Relaxed structures: SnGeO4

In SnGeO4 at 0.5 GPa, every Sn atom was replaced by Zr or Hf. Each began in the structure of SnGeO4, and the atoms and the lattice relaxed at 0.5 GPa within its symmetry.

ZrGeO4 (P321), at 0.5 GPa, relaxed in r2SCAN (VASP):
{"group": "P321", "cell": {"a": 5.36, "c": 10.218}, "sites": [["Ge", "2d", "1/3", "2/3", 0.055], ["O", "2d", "1/3", "2/3", 0.2242], ["O", "3e", 0, 0.3891, 0], ["O", "3f", 0, 0.6534, 0.5], ["Zr", "2d", "1/3", "2/3", 0.4166]]}

ZrGeO4 (P321), at 0.5 GPa, relaxed in PBEsol (GPAW):
{"group": "P321", "cell": {"a": 5.345, "c": 10.193}, "sites": [["Ge", "2d", "1/3", "2/3", 0.0552], ["O", "2d", "1/3", "2/3", 0.2268], ["O", "3e", 0, 0.375, 0], ["O", "3f", 0, 0.6521, 0.5], ["Zr", "2d", "1/3", "2/3", 0.418]]}

HfGeO4 (P321), at 0.5 GPa, relaxed in r2SCAN (VASP):
{"group": "P321", "cell": {"a": 5.36, "c": 10.093}, "sites": [["Ge", "2d", "1/3", "2/3", 0.0556], ["Hf", "2d", "1/3", "2/3", 0.4188], ["O", "2d", "1/3", "2/3", 0.2268], ["O", "3e", 0, 0.389, 0], ["O", "3f", 0, 0.6494, 0.5]]}

HfGeO4 (P321), at 0.5 GPa, relaxed in PBEsol (GPAW):
{"group": "P321", "cell": {"a": 5.353, "c": 10.163}, "sites": [["Ge", "2d", "1/3", "2/3", 0.0552], ["Hf", "2d", "1/3", "2/3", 0.4188], ["O", "2d", "1/3", "2/3", 0.2271], ["O", "3e", 0, 0.3761, 0], ["O", "3f", 0, 0.6545, 0.5]]}
